Relaxed structures: RhPt5

A uniaxial stress strained RhPt5 along [100]. Positive strain is tensile. Indices refer to the conventional cell of the ordered crystal (C2/m). On the cubic axes of the simpler crystal in which Rh and Pt aren't told apart, [100] is of the type <611>. The atoms and the rest of the lattice relaxed, so that the only stress is the imposed one.

RhPt5 (C2/m), relaxed in PBEsol (our DFT code):
{"group": "C2/m", "cell": {"a": 12.011, "b": 2.754, "c": 5.508, "beta": 103.25}, "sites": [["Pt", "2c", 0, 0, 0.5], ["Pt", "4i", 0.1646, 0.5, 0.8349], ["Pt", "4i", 0.1657, 0.5, 0.3303], ["Rh", "2a", 0, 0, 0]]}

RhPt5 (C2/m), relaxed in optPBE-vdW (VASP):
{"group": "C2/m", "cell": {"a": 12.224, "b": 2.805, "c": 5.611, "beta": 103.25}, "sites": [["Pt", "2c", 0, 0, 0.5], ["Pt", "4i", 0.1644, 0.5, 0.835], ["Pt", "4i", 0.1656, 0.5, 0.3301], ["Rh", "2a", 0, 0, 0]]}

RhPt5 (C2/m), relaxed in r2SCAN+SOC (our DFT code):
{"group": "C2/m", "cell": {"a": 12.065, "b": 2.773, "c": 5.543, "beta": 103.26}, "sites": [["Pt", "2c", 0, 0, 0.5], ["Pt", "4i", 0.1646, 0.5, 0.8349], ["Pt", "4i", 0.1655, 0.5, 0.3303], ["Rh", "2a", 0, 0, 0]]}

RhPt5 (C2/m), relaxed in HSEsol (our DFT code):
{"group": "C2/m", "cell": {"a": 11.888, "b": 2.768, "c": 5.439, "beta": 103.03}, "sites": [["Pt", "2c", 0, 0, 0.5], ["Pt", "4i", 0.1641, 0.5, 0.8348], ["Pt", "4i", 0.1656, 0.5, 0.3302], ["Rh", "2a", 0, 0, 0]]}

RhPt5 (C2/m), relaxed in HSE06 (our DFT code):
{"group": "C2/m", "cell": {"a": 11.969, "b": 2.794, "c": 5.477, "beta": 103.0}, "sites": [["Pt", "2c", 0, 0, 0.5], ["Pt", "4i", 0.164, 0.5, 0.8349], ["Pt", "4i", 0.1656, 0.5, 0.3301], ["Rh", "2a", 0, 0, 0]]}

RhPt5 (C2/m), relaxed in optB88-vdW (CP2K):
{"group": "C2/m", "cell": {"a": 12.211, "b": 2.8, "c": 5.602, "beta": 103.25}, "sites": [["Pt", "2c", 0, 0, 0.5], ["Pt", "4i", 0.1647, 0.5, 0.8348], ["Pt", "4i", 0.1655, 0.5, 0.3303], ["Rh", "2a", 0, 0, 0]]}

RhPt5 (C2/m), +1.2% uniaxial strain along [100], relaxed in r2SCAN (our DFT code):
{"group": "C2/m", "cell": {"a": 12.221, "b": 2.757, "c": 5.52, "beta": 103.41}, "sites": [["Pt", "2c", 0, 0, 0.5], ["Pt", "4i", 0.1644, 0.5, 0.835], ["Pt", "4i", 0.1655, 0.5, 0.3304], ["Rh", "2a", 0, 0, 0]]}

RhPt5 (C2/m), +1.2% uniaxial strain along [100], relaxed in PBEsol (our DFT code):
{"group": "C2/m", "cell": {"a": 12.155, "b": 2.742, "c": 5.488, "beta": 103.38}, "sites": [["Pt", "2c", 0, 0, 0.5], ["Pt", "4i", 0.1645, 0.5, 0.8349], ["Pt", "4i", 0.1656, 0.5, 0.3305], ["Rh", "2a", 0, 0, 0]]}

RhPt5 (C2/m), +1.2% uniaxial strain along [100], relaxed in optPBE-vdW (VASP):
{"group": "C2/m", "cell": {"a": 12.371, "b": 2.792, "c": 5.589, "beta": 103.38}, "sites": [["Pt", "2c", 0, 0, 0.5], ["Pt", "4i", 0.1644, 0.5, 0.835], ["Pt", "4i", 0.1655, 0.5, 0.3303], ["Rh", "2a", 0, 0, 0]]}

RhPt5 (C2/m), +1.2% uniaxial strain along [100], relaxed in HSEsol (our DFT code):
{"group": "C2/m", "cell": {"a": 12.032, "b": 2.746, "c": 5.432, "beta": 103.26}, "sites": [["Pt", "2c", 0, 0, 0.5], ["Pt", "4i", 0.164, 0.5, 0.8347], ["Pt", "4i", 0.1655, 0.5, 0.3302], ["Rh", "2a", 0, 0, 0]]}

RhPt5 (C2/m), +1.2% uniaxial strain along [100], relaxed in HSE06 (our DFT code):
{"group": "C2/m", "cell": {"a": 12.116, "b": 2.772, "c": 5.469, "beta": 103.23}, "sites": [["Pt", "2c", 0, 0, 0.5], ["Pt", "4i", 0.164, 0.5, 0.8348], ["Pt", "4i", 0.1654, 0.5, 0.3302], ["Rh", "2a", 0, 0, 0]]}

RhPt5 (C2/m), +2.4% uniaxial strain along [100], relaxed in r2SCAN (our DFT code):
{"group": "C2/m", "cell": {"a": 12.366, "b": 2.745, "c": 5.501, "beta": 103.7}, "sites": [["Pt", "2c", 0, 0, 0.5], ["Pt", "4i", 0.1644, 0.5, 0.8351], ["Pt", "4i", 0.1654, 0.5, 0.3307], ["Rh", "2a", 0, 0, 0]]}

RhPt5 (C2/m), +2.4% uniaxial strain along [100], relaxed in PBEsol (our DFT code):
{"group": "C2/m", "cell": {"a": 12.299, "b": 2.73, "c": 5.469, "beta": 103.6}, "sites": [["Pt", "2c", 0, 0, 0.5], ["Pt", "4i", 0.1645, 0.5, 0.835], ["Pt", "4i", 0.1655, 0.5, 0.3308], ["Rh", "2a", 0, 0, 0]]}

RhPt5 (C2/m), +2.4% uniaxial strain along [100], relaxed in optPBE-vdW (VASP):
{"group": "C2/m", "cell": {"a": 12.518, "b": 2.78, "c": 5.57, "beta": 103.61}, "sites": [["Pt", "2c", 0, 0, 0.5], ["Pt", "4i", 0.1644, 0.5, 0.8351], ["Pt", "4i", 0.1654, 0.5, 0.3306], ["Rh", "2a", 0, 0, 0]]}

RhPt5 (C2/m), +2.4% uniaxial strain along [100], relaxed in HSEsol (our DFT code):
{"group": "C2/m", "cell": {"a": 12.175, "b": 2.727, "c": 5.436, "beta": 104.28}, "sites": [["Pt", "2c", 0, 0, 0.5], ["Pt", "4i", 0.1645, 0.5, 0.8345], ["Pt", "4i", 0.1649, 0.5, 0.3299], ["Rh", "2a", 0, 0, 0]]}

RhPt5 (C2/m), +2.4% uniaxial strain along [100], relaxed in HSE06 (our DFT code):
{"group": "C2/m", "cell": {"a": 12.26, "b": 2.75, "c": 5.479, "beta": 104.4}, "sites": [["Pt", "2c", 0, 0, 0.5], ["Pt", "4i", 0.1645, 0.5, 0.8345], ["Pt", "4i", 0.1648, 0.5, 0.3297], ["Rh", "2a", 0, 0, 0]]}

RhPt5 (C2/m), +3.6% uniaxial strain along [100], relaxed in r2SCAN (our DFT code):
{"group": "C2/m", "cell": {"a": 12.511, "b": 2.736, "c": 5.484, "beta": 104.14}, "sites": [["Pt", "2c", 0, 0, 0.5], ["Pt", "4i", 0.1644, 0.5, 0.8353], ["Pt", "4i", 0.1653, 0.5, 0.3311], ["Rh", "2a", 0, 0, 0]]}

RhPt5 (C2/m), +3.6% uniaxial strain along [100], relaxed in PBEsol (our DFT code):
{"group": "C2/m", "cell": {"a": 12.443, "b": 2.72, "c": 5.452, "beta": 103.93}, "sites": [["Pt", "2c", 0, 0, 0.5], ["Pt", "4i", 0.1645, 0.5, 0.8351], ["Pt", "4i", 0.1655, 0.5, 0.3311], ["Rh", "2a", 0, 0, 0]]}

RhPt5 (C2/m), +3.6% uniaxial strain along [100], relaxed in optPBE-vdW (VASP):
{"group": "C2/m", "cell": {"a": 12.664, "b": 2.77, "c": 5.552, "beta": 103.96}, "sites": [["Pt", "2c", 0, 0, 0.5], ["Pt", "4i", 0.1644, 0.5, 0.8353], ["Pt", "4i", 0.1653, 0.5, 0.3309], ["Rh", "2a", 0, 0, 0]]}

RhPt5 (C2/m), +3.6% uniaxial strain along [100], relaxed in r2SCAN+SOC (our DFT code):
{"group": "C2/m", "cell": {"a": 12.501, "b": 2.739, "c": 5.486, "beta": 104.08}, "sites": [["Pt", "2c", 0, 0, 0.5], ["Pt", "4i", 0.1645, 0.5, 0.8353], ["Pt", "4i", 0.1652, 0.5, 0.3312], ["Rh", "2a", 0, 0, 0]]}

RhPt5 (C2/m), +3.6% uniaxial strain along [100], relaxed in HSEsol (our DFT code):
{"group": "C2/m", "cell": {"a": 12.318, "b": 2.715, "c": 5.425, "beta": 104.92}, "sites": [["Pt", "2c", 0, 0, 0.5], ["Pt", "4i", 0.1647, 0.5, 0.3298], ["Pt", "4i", 0.1647, 0.5, 0.8345], ["Rh", "2a", 0, 0, 0]]}

RhPt5 (C2/m), +3.6% uniaxial strain along [100], relaxed in HSE06 (our DFT code):
{"group": "C2/m", "cell": {"a": 12.404, "b": 2.738, "c": 5.469, "beta": 105.05}, "sites": [["Pt", "2c", 0, 0, 0.5], ["Pt", "4i", 0.1645, 0.5, 0.3296], ["Pt", "4i", 0.1647, 0.5, 0.8345], ["Rh", "2a", 0, 0, 0]]}

RhPt5 (C2/m), +3.6% uniaxial strain along [100], relaxed in optB88-vdW (CP2K):
{"group": "C2/m", "cell": {"a": 12.651, "b": 2.765, "c": 5.541, "beta": 103.82}, "sites": [["Pt", "2c", 0, 0, 0.5], ["Pt", "4i", 0.1646, 0.5, 0.8351], ["Pt", "4i", 0.1653, 0.5, 0.3311], ["Rh", "2a", 0, 0, 0]]}

RhPt5 (C2/m), +3.6% uniaxial strain along [100], other dimensions held, relaxed in r2SCAN (our DFT code):
{"group": "C2/m", "cell": {"a": 12.511, "b": 2.77, "c": 5.551, "beta": 103.71}, "sites": [["Pt", "2c", 0, 0, 0.5], ["Pt", "4i", 0.1643, 0.5, 0.8352], ["Pt", "4i", 0.1653, 0.5, 0.3306], ["Rh", "2a", 0, 0, 0]]}

RhPt5 (C2/m), +3.6% uniaxial strain along [100], other dimensions held, relaxed in PBEsol (our DFT code):
{"group": "C2/m", "cell": {"a": 12.443, "b": 2.754, "c": 5.519, "beta": 103.71}, "sites": [["Pt", "2c", 0, 0, 0.5], ["Pt", "4i", 0.1644, 0.5, 0.8351], ["Pt", "4i", 0.1655, 0.5, 0.3308], ["Rh", "2a", 0, 0, 0]]}

RhPt5 (C2/m), +3.6% uniaxial strain along [100], other dimensions held, relaxed in optPBE-vdW (VASP):
{"group": "C2/m", "cell": {"a": 12.665, "b": 2.805, "c": 5.621, "beta": 103.71}, "sites": [["Pt", "2c", 0, 0, 0.5], ["Pt", "4i", 0.1642, 0.5, 0.8353], ["Pt", "4i", 0.1653, 0.5, 0.3306], ["Rh", "2a", 0, 0, 0]]}

RhPt5 (C2/m), +3.6% uniaxial strain along [100], other dimensions held, relaxed in HSEsol (our DFT code):
{"group": "C2/m", "cell": {"a": 12.318, "b": 2.766, "c": 5.45, "beta": 103.42}, "sites": [["Pt", "2c", 0, 0, 0.5], ["Pt", "4i", 0.164, 0.5, 0.8345], ["Pt", "4i", 0.1651, 0.5, 0.3301], ["Rh", "2a", 0, 0, 0]]}

RhPt5 (C2/m), +3.6% uniaxial strain along [100], other dimensions held, relaxed in HSE06 (our DFT code):
{"group": "C2/m", "cell": {"a": 12.403, "b": 2.792, "c": 5.488, "beta": 103.34}, "sites": [["Pt", "2c", 0, 0, 0.5], ["Pt", "4i", 0.1639, 0.5, 0.8345], ["Pt", "4i", 0.165, 0.5, 0.33], ["Rh", "2a", 0, 0, 0]]}
